Relaxed structures: C7H8S

Hydrostatic pressure was applied to C7H8S. The atoms and the lattice relaxed at each pressure.

C7H8S (P21), relaxed in HSE06+D3 (VASP):
{"group": "P2_1", "cell": {"a": 5.579, "b": 4.927, "c": 12.44, "beta": 98.09}, "sites": [["C", "2a", 0.0037, 0.3523, 0.2001], ["C", "2a", 0.0872, 0.5659, 0.6544], ["C", "2a", 0.1192, 0.1606, 0.4102], ["C", "2a", 0.1434, 0.6607, 0.7598], ["C", "2a", 0.2086, 0.4513, 0.2643], ["C", "2a", 0.266, 0.3516, 0.3699], ["C", "2a", 0.3692, 0.6654, 0.2256], ["H", "2a", 0.0403, 0.9263, 0.8823], ["H", "2a", 0.1644, 0.0831, 0.4921], ["H", "2a", 0.2012, 0.4168, 0.6228], ["H", "2a", 0.3013, 0.5848, 0.8119], ["H", "2a", 0.3486, 0.8543, 0.2696], ["H", "2a", 0.3894, 0.5375, 0.0414], ["H", "2a", 0.4271, 0.4245, 0.4208], ["H", "2a", 0.4413, 0.1051, 0.7556], ["S", "2a", 0.3084, 0.7628, 0.0851]]}

C7H8S (P21), at 2 GPa, relaxed in HSE06+D3 (VASP):
{"group": "P2_1", "cell": {"a": 5.345, "b": 4.726, "c": 11.666, "beta": 96.75}, "sites": [["C", "2a", 0.008, 0.3579, 0.1987], ["C", "2a", 0.0849, 0.5437, 0.6508], ["C", "2a", 0.1301, 0.1358, 0.417], ["C", "2a", 0.1446, 0.6537, 0.7603], ["C", "2a", 0.2214, 0.4548, 0.2661], ["C", "2a", 0.2821, 0.3407, 0.376], ["C", "2a", 0.3867, 0.6796, 0.2243], ["H", "2a", 0.0373, 0.944, 0.8872], ["H", "2a", 0.1764, 0.0448, 0.502], ["H", "2a", 0.2028, 0.3843, 0.6185], ["H", "2a", 0.3089, 0.5801, 0.8152], ["H", "2a", 0.3818, 0.8667, 0.2788], ["H", "2a", 0.391, 0.5894, 0.0233], ["H", "2a", 0.4181, 0.1079, 0.7678], ["H", "2a", 0.4492, 0.4127, 0.4297], ["S", "2a", 0.2999, 0.8067, 0.0802]]}

C7H8S (P21), at 2 GPa, relaxed in r2SCAN+D3(BJ) (our DFT code):
{"group": "P2_1", "cell": {"a": 5.312, "b": 4.671, "c": 11.64, "beta": 96.09}, "sites": [["C", "2a", 0.0056, 0.3557, 0.1984], ["C", "2a", 0.0904, 0.5382, 0.6503], ["C", "2a", 0.1244, 0.1331, 0.4174], ["C", "2a", 0.1482, 0.6485, 0.7603], ["C", "2a", 0.2185, 0.456, 0.2656], ["C", "2a", 0.2776, 0.3418, 0.3762], ["C", "2a", 0.3843, 0.6837, 0.2228], ["H", "2a", 0.0376, 0.9423, 0.8875], ["H", "2a", 0.169, 0.0414, 0.5025], ["H", "2a", 0.2098, 0.3771, 0.6177], ["H", "2a", 0.3119, 0.5747, 0.8154], ["H", "2a", 0.3803, 0.8723, 0.2778], ["H", "2a", 0.3868, 0.595, 0.0204], ["H", "2a", 0.4197, 0.1118, 0.7712], ["H", "2a", 0.4439, 0.4164, 0.4299], ["S", "2a", 0.293, 0.8151, 0.0781]]}

C7H8S (P21), at 2 GPa, relaxed in r2SCAN+rVV10 (our DFT code):
{"group": "P2_1", "cell": {"a": 5.318, "b": 4.649, "c": 11.676, "beta": 96.33}, "sites": [["C", "2a", 0.0006, 0.3579, 0.199], ["C", "2a", 0.0937, 0.5371, 0.6505], ["C", "2a", 0.1225, 0.1306, 0.4169], ["C", "2a", 0.1533, 0.6498, 0.7599], ["C", "2a", 0.215, 0.4563, 0.2658], ["C", "2a", 0.2757, 0.3402, 0.3757], ["C", "2a", 0.3807, 0.6852, 0.2234], ["H", "2a", 0.0444, 0.9466, 0.8866], ["H", "2a", 0.1686, 0.0372, 0.5016], ["H", "2a", 0.213, 0.375, 0.618], ["H", "2a", 0.3186, 0.5772, 0.8148], ["H", "2a", 0.3761, 0.876, 0.2777], ["H", "2a", 0.3807, 0.5917, 0.0213], ["H", "2a", 0.4231, 0.1125, 0.7704], ["H", "2a", 0.4435, 0.4139, 0.4292], ["S", "2a", 0.2898, 0.8156, 0.0785]]}

C7H8S (P21), at 4 GPa, relaxed in HSE06+D3 (VASP):
{"group": "P2_1", "cell": {"a": 5.255, "b": 4.605, "c": 11.241, "beta": 95.81}, "sites": [["C", "2a", 0.0055, 0.3669, 0.1993], ["C", "2a", 0.0869, 0.5309, 0.649], ["C", "2a", 0.1331, 0.1175, 0.4199], ["C", "2a", 0.1494, 0.655, 0.7597], ["C", "2a", 0.2251, 0.4572, 0.2673], ["C", "2a", 0.2878, 0.331, 0.3789], ["C", "2a", 0.3929, 0.6869, 0.2233], ["H", "2a", 0.0413, 0.9645, 0.8876], ["H", "2a", 0.1808, 0.0151, 0.5058], ["H", "2a", 0.206, 0.3648, 0.6165], ["H", "2a", 0.3185, 0.5869, 0.8154], ["H", "2a", 0.3916, 0.6149, 0.014], ["H", "2a", 0.3964, 0.8739, 0.2827], ["H", "2a", 0.411, 0.1094, 0.775], ["H", "2a", 0.4589, 0.3991, 0.4335], ["S", "2a", 0.2944, 0.8289, 0.0775]]}

C7H8S (P21), at 4 GPa, relaxed in rVV10 (our DFT code):
{"group": "P2_1", "cell": {"a": 5.297, "b": 4.609, "c": 11.126, "beta": 95.08}, "sites": [["C", "2a", 0.0094, 0.3703, 0.199], ["C", "2a", 0.0837, 0.5253, 0.6486], ["C", "2a", 0.1363, 0.1091, 0.4208], ["C", "2a", 0.1466, 0.6563, 0.7598], ["C", "2a", 0.2296, 0.457, 0.2671], ["C", "2a", 0.2922, 0.3248, 0.3794], ["C", "2a", 0.3987, 0.6879, 0.2222], ["H", "2a", 0.0368, 0.9721, 0.8884], ["H", "2a", 0.1839, 0.0022, 0.507], ["H", "2a", 0.2034, 0.3569, 0.6165], ["H", "2a", 0.3155, 0.5919, 0.8159], ["H", "2a", 0.3971, 0.6372, 0.0077], ["H", "2a", 0.4081, 0.1059, 0.782], ["H", "2a", 0.4103, 0.871, 0.2851], ["H", "2a", 0.4635, 0.3897, 0.4344], ["S", "2a", 0.2925, 0.8452, 0.0757]]}

C7H8S (P21), at 4 GPa, relaxed in r2SCAN+D3(BJ) (our DFT code):
{"group": "P2_1", "cell": {"a": 5.238, "b": 4.575, "c": 11.192, "beta": 95.08}, "sites": [["C", "2a", 0.0037, 0.3678, 0.1991], ["C", "2a", 0.0904, 0.5262, 0.649], ["C", "2a", 0.1299, 0.1127, 0.4196], ["C", "2a", 0.1527, 0.6538, 0.7596], ["C", "2a", 0.2237, 0.4575, 0.2666], ["C", "2a", 0.286, 0.3289, 0.3784], ["C", "2a", 0.3924, 0.6891, 0.2217], ["H", "2a", 0.0419, 0.9677, 0.8876], ["H", "2a", 0.1765, 0.0084, 0.5054], ["H", "2a", 0.2108, 0.3585, 0.6166], ["H", "2a", 0.3216, 0.5877, 0.8153], ["H", "2a", 0.3901, 0.6249, 0.0106], ["H", "2a", 0.3993, 0.8751, 0.2824], ["H", "2a", 0.4121, 0.1098, 0.7798], ["H", "2a", 0.4569, 0.3967, 0.4329], ["S", "2a", 0.2892, 0.8381, 0.0759]]}

C7H8S (P21), at 4 GPa, relaxed in r2SCAN+rVV10 (our DFT code):
{"group": "P2_1", "cell": {"a": 5.245, "b": 4.559, "c": 11.224, "beta": 95.26}, "sites": [["C", "2a", 0.0004, 0.8683, 0.8001], ["C", "2a", 0.0931, 0.5253, 0.6486], ["C", "2a", 0.1278, 0.1119, 0.4198], ["C", "2a", 0.1562, 0.6538, 0.7589], ["C", "2a", 0.2204, 0.458, 0.267], ["C", "2a", 0.2835, 0.3286, 0.3785], ["C", "2a", 0.3885, 0.6904, 0.2219], ["H", "2a", 0.0472, 0.9698, 0.8864], ["H", "2a", 0.1755, 0.0069, 0.5054], ["H", "2a", 0.2132, 0.3566, 0.6162], ["H", "2a", 0.326, 0.5884, 0.8144], ["H", "2a", 0.3844, 0.6211, 0.0113], ["H", "2a", 0.3946, 0.8784, 0.2821], ["H", "2a", 0.4155, 0.1113, 0.779], ["H", "2a", 0.4553, 0.3965, 0.4328], ["S", "2a", 0.2855, 0.8377, 0.0759]]}

C7H8S (P21), at 6 GPa, relaxed in HSE06+D3 (VASP):
{"group": "P2_1", "cell": {"a": 5.208, "b": 4.52, "c": 10.911, "beta": 95.07}, "sites": [["C", "2a", 0.0043, 0.3752, 0.1998], ["C", "2a", 0.0872, 0.5215, 0.648], ["C", "2a", 0.1359, 0.1034, 0.4218], ["C", "2a", 0.1525, 0.6579, 0.7592], ["C", "2a", 0.2283, 0.4589, 0.2679], ["C", "2a", 0.2929, 0.3222, 0.3807], ["C", "2a", 0.398, 0.6913, 0.2217], ["H", "2a", 0.043, 0.9835, 0.8875], ["H", "2a", 0.1837, 0.9918, 0.5083], ["H", "2a", 0.2074, 0.3498, 0.6162], ["H", "2a", 0.3244, 0.5951, 0.8156], ["H", "2a", 0.3934, 0.6363, 0.0067], ["H", "2a", 0.4071, 0.1077, 0.782], ["H", "2a", 0.4101, 0.8764, 0.2855], ["H", "2a", 0.4663, 0.386, 0.4362], ["S", "2a", 0.2907, 0.846, 0.0754]]}

C7H8S (P21), at 6 GPa, relaxed in rVV10 (our DFT code):
{"group": "P2_1", "cell": {"a": 5.269, "b": 4.528, "c": 10.809, "beta": 94.41}, "sites": [["C", "2a", 0.0075, 0.3801, 0.2001], ["C", "2a", 0.0831, 0.5161, 0.6476], ["C", "2a", 0.1396, 0.0943, 0.4223], ["C", "2a", 0.149, 0.6601, 0.7588], ["C", "2a", 0.2325, 0.4585, 0.2679], ["C", "2a", 0.2968, 0.3158, 0.3811], ["C", "2a", 0.4037, 0.6912, 0.2209], ["H", "2a", 0.0397, 0.9929, 0.8874], ["H", "2a", 0.1879, 0.9778, 0.509], ["H", "2a", 0.2027, 0.3417, 0.6164], ["H", "2a", 0.3208, 0.6014, 0.8152], ["H", "2a", 0.3999, 0.6599, 0.0011], ["H", "2a", 0.4056, 0.1032, 0.7893], ["H", "2a", 0.4247, 0.8718, 0.2879], ["H", "2a", 0.4703, 0.3758, 0.4367], ["S", "2a", 0.2895, 0.8623, 0.0743]]}

C7H8S (P21), at 6 GPa, relaxed in r2SCAN+D3(BJ) (our DFT code):
{"group": "P2_1", "cell": {"a": 5.211, "b": 4.494, "c": 10.848, "beta": 94.3}, "sites": [["C", "2a", 0.0021, 0.3778, 0.2004], ["C", "2a", 0.0893, 0.5162, 0.6478], ["C", "2a", 0.1337, 0.0968, 0.4215], ["C", "2a", 0.1552, 0.6585, 0.7584], ["C", "2a", 0.2268, 0.4589, 0.2675], ["C", "2a", 0.2912, 0.3184, 0.3802], ["C", "2a", 0.3974, 0.6929, 0.2203], ["H", "2a", 0.0452, 0.9895, 0.8864], ["H", "2a", 0.1817, 0.9823, 0.5077], ["H", "2a", 0.2093, 0.3422, 0.6161], ["H", "2a", 0.3274, 0.5989, 0.8142], ["H", "2a", 0.3931, 0.6495, 0.003], ["H", "2a", 0.4096, 0.1071, 0.7878], ["H", "2a", 0.4145, 0.8761, 0.2856], ["H", "2a", 0.4648, 0.3808, 0.435], ["S", "2a", 0.2859, 0.8568, 0.0742]]}

C7H8S (P21), at 6 GPa, relaxed in r2SCAN+rVV10 (our DFT code):
{"group": "P2_1", "cell": {"a": 5.212, "b": 4.486, "c": 10.872, "beta": 94.35}, "sites": [["C", "2a", 0.0017, 0.8794, 0.799], ["C", "2a", 0.0915, 0.5154, 0.6478], ["C", "2a", 0.1325, 0.0956, 0.421], ["C", "2a", 0.1586, 0.659, 0.7578], ["C", "2a", 0.2242, 0.4594, 0.2673], ["C", "2a", 0.2896, 0.3182, 0.3796], ["C", "2a", 0.3945, 0.6933, 0.2199], ["H", "2a", 0.0502, 0.9931, 0.8853], ["H", "2a", 0.1814, 0.9801, 0.5069], ["H", "2a", 0.2115, 0.3406, 0.6161], ["H", "2a", 0.3319, 0.6006, 0.8132], ["H", "2a", 0.3883, 0.6463, 0.0032], ["H", "2a", 0.4115, 0.8777, 0.2849], ["H", "2a", 0.4121, 0.1076, 0.7878], ["H", "2a", 0.4641, 0.3804, 0.4342], ["S", "2a", 0.2828, 0.8561, 0.0738]]}
